Relaxed structures: Tl4ZrS4

In Tl4ZrS4, one Tl atom in 12 (4-fold site) was replaced by Ca, Zn or Cs. All runs used one cell of 27 atoms, in which the atoms and the lattice relaxed.

Tl4ZrS4 (C2/m), relaxed in r2SCAN+rVV10:
{"group": "C2/m", "cell": {"a": 13.946, "b": 3.846, "c": 10.43, "beta": 122.92}, "sites": [["S", "4i", 0.0988, 0.5, 0.9439], ["S", "4i", 0.1673, 0, 0.2808], ["Tl", "4i", 0.0842, 0.5, 0.3989], ["Tl", "4i", 0.1893, 0, 0.765], ["Zr", "2a", 0, 0, 0]]}

Tl4ZrS4 (C2/m), relaxed in rVV10:
{"group": "C2/m", "cell": {"a": 14.104, "b": 3.913, "c": 10.522, "beta": 122.57}, "sites": [["S", "4i", 0.0969, 0.5, 0.9416], ["S", "4i", 0.1672, 0, 0.2785], ["Tl", "4i", 0.0871, 0.5, 0.4027], ["Tl", "4i", 0.1882, 0, 0.7687], ["Zr", "2a", 0, 0, 0]]}

Ca substituting for Tl (4-fold site) in Tl4ZrS4 (C2/m), 1 in 12, spin-polarized, relaxed in r2SCAN+rVV10:
27
Lattice="-7.0354 -5.7341 0.0778 -7.0354 5.7341 0.0778 5.7216 0 -8.6582" pbc="T T T"
Zr -1.305 -1.926 -8.557
Zr -1.305 1.926 -8.557
Zr -8.255 0 -8.463
S -2.973 -3.85 -8.09
S -3.013 0 -8.075
S -2.973 3.85 -8.09
Tl 1.717 0 -6.667
Tl -5.27 -1.983 -6.503
Tl -5.27 1.983 -6.503
S -0.588 -1.875 -6.131
S -0.588 1.875 -6.131
S -7.476 0 -5.918
Tl -2.486 -3.83 -5.125
Tl -2.504 0 -5.132
Tl -2.486 3.83 -5.125
Tl -5.902 -3.872 -3.403
Tl -5.902 3.872 -3.403
Ca -6.256 0 -3.314
S -7.796 -1.953 -2.383
S -0.694 0 -2.4
S -7.796 1.953 -2.383
Tl -3.01 -1.88 -2.02
Tl -3.01 1.88 -2.02
Tl -10.098 0 -1.902
S -5.371 0 -0.598
S -5.28 -3.809 -0.402
S -5.28 3.809 -0.402

Ca substituting for Tl (4-fold site) in Tl4ZrS4 (C2/m), 1 in 12, spin-polarized, relaxed in rVV10:
27
Lattice="-7.1562 -5.8324 0.0294 -7.1562 5.8324 0.0294 5.7596 0 -8.7232" pbc="T T T"
Zr -1.384 -1.963 -8.665
Zr -1.384 1.963 -8.665
Zr -8.447 0 -8.632
S -3.044 -3.916 -8.178
S -3.088 0 -8.161
S -3.044 3.916 -8.178
Tl 1.724 0 -6.809
Tl -5.38 -2.003 -6.649
Tl -5.38 2.003 -6.649
S -0.615 -1.902 -6.241
S -0.615 1.902 -6.241
S -7.634 0 -6.049
Tl -2.555 -3.885 -5.171
Tl -2.561 0 -5.165
Tl -2.555 3.885 -5.171
Tl -6.031 -3.929 -3.521
Tl -6.031 3.929 -3.521
Ca -6.502 0 -3.413
S -7.968 -1.992 -2.443
S -0.714 0 -2.41
S -7.968 1.992 -2.443
Tl -3.104 -1.907 -2.022
Tl -3.104 1.907 -2.022
Tl -10.309 0 -1.944
S -5.503 0 -0.715
S -5.392 -3.875 -0.473
S -5.392 3.875 -0.473

Zn substituting for Tl (4-fold site) in Tl4ZrS4 (C2/m), 1 in 12, spin-polarized, relaxed in r2SCAN+rVV10:
27
Lattice="-7.0191 -5.7475 0.0109 -7.0191 5.7475 0.0109 5.6249 0 -8.6966" pbc="T T T"
Zr -1.358 -2.009 -8.648
Zr -1.358 2.009 -8.648
S -3.09 -3.818 -8.251
S -3.022 0 -8.251
S -3.09 3.818 -8.251
Tl 1.755 0 -6.698
Tl -5.374 -1.862 -6.616
Tl -5.374 1.862 -6.616
S -0.584 -1.884 -6.275
S -0.584 1.884 -6.275
S -7.648 0 -6.25
Tl -2.447 -3.832 -5.24
Tl -2.502 0 -5.242
Tl -2.447 3.832 -5.24
Tl -5.865 -3.912 -3.541
Tl -5.865 3.912 -3.541
S -7.675 -1.972 -2.559
S -7.675 1.972 -2.559
S -0.77 0 -2.496
Zn -6.708 0 -2.427
Tl -3.103 -1.895 -2.085
Tl -3.103 1.895 -2.085
Tl -10.157 0 -1.956
S -5.243 0 -0.64
S -5.255 -3.849 -0.523
S -5.255 3.849 -0.523
Zr -13.991 0 -0.014

Zn substituting for Tl (4-fold site) in Tl4ZrS4 (C2/m), 1 in 12, spin-polarized, relaxed in rVV10:
27
Lattice="-7.1365 -5.8375 -0.0108 -7.1365 5.8375 -0.0108 5.692 0 -8.7898" pbc="T T T"
Zr -1.402 -2.033 -8.738
Zr -1.402 2.033 -8.738
S -3.127 -3.87 -8.348
S -3.061 0 -8.344
S -3.127 3.87 -8.348
Tl 1.781 0 -6.832
Tl -5.466 -1.879 -6.732
Tl -5.466 1.879 -6.732
S -0.594 -1.909 -6.372
S -7.797 0 -6.367
S -0.594 1.909 -6.372
Tl -2.516 -3.89 -5.272
Tl -2.562 0 -5.266
Tl -2.516 3.89 -5.272
Tl -5.973 -3.963 -3.639
Tl -5.973 3.963 -3.639
S -7.832 -2.012 -2.599
S -7.832 2.012 -2.599
Zn -6.873 0 -2.546
S -0.785 0 -2.509
Tl -3.175 -1.918 -2.103
Tl -3.175 1.918 -2.103
Tl -10.337 0 -2
S -5.376 0 -0.712
S -5.372 -3.908 -0.56
S -5.372 3.908 -0.56
Zr -14.21 0 -0.056

Cs substituting for Tl (4-fold site) in Tl4ZrS4 (C2/m), 1 in 12, relaxed in r2SCAN+rVV10:
27
Lattice="-7.0564 -5.7781 0.0684 -7.0564 5.7781 0.0684 5.7263 0 -8.9663" pbc="T T T"
Zr -1.382 -1.913 -8.89
Zr -1.382 1.913 -8.89
Zr -8.386 0 -8.818
S -3.085 0 -8.354
S -3.046 -3.885 -8.348
S -3.046 3.885 -8.348
Tl -5.328 -1.994 -6.917
Tl -5.328 1.994 -6.917
Tl 1.639 0 -6.81
S -0.595 -1.953 -6.404
S -7.591 0 -6.417
S -0.595 1.953 -6.404
Tl -2.392 -3.894 -5.358
Tl -2.32 0 -5.395
Tl -2.392 3.894 -5.358
Cs -5.669 0 -3.697
Tl -6.017 -3.834 -3.434
Tl -6.017 3.834 -3.434
S -0.723 0 -2.481
S -7.909 -1.948 -2.329
S -7.909 1.948 -2.329
Tl -2.955 -1.931 -1.995
Tl -10.082 0 -1.991
Tl -2.955 1.931 -1.995
S -5.398 -3.824 -0.459
S -5.398 3.824 -0.459
S -5.428 0 -0.351

Cs substituting for Tl (4-fold site) in Tl4ZrS4 (C2/m), 1 in 12, relaxed in rVV10:
27
Lattice="-7.1172 -5.8781 0.0433 -7.1172 5.8781 0.0433 5.7431 0 -9.0352" pbc="T T T"
Zr -1.422 -1.947 -8.99
Zr -1.422 1.947 -8.99
Zr -8.49 0 -8.938
S -3.091 -3.954 -8.427
S -3.128 0 -8.43
S -3.091 3.954 -8.427
Tl -5.362 -2.024 -7.021
Tl -5.362 2.024 -7.021
Tl 1.678 0 -6.905
S -0.61 -1.987 -6.485
S -7.667 0 -6.524
S -0.61 1.987 -6.485
Tl -2.417 -3.96 -5.379
Tl -2.343 0 -5.414
Tl -2.417 3.96 -5.379
Cs -5.769 0 -3.763
Tl -6.094 -3.9 -3.538
Tl -6.094 3.9 -3.538
S -0.75 0 -2.499
S -7.994 -1.975 -2.371
S -7.994 1.975 -2.371
Tl -3.035 -1.962 -1.999
Tl -10.225 0 -2.014
Tl -3.035 1.962 -1.999
S -5.453 -3.889 -0.503
S -5.453 3.889 -0.503
S -5.483 0 -0.402
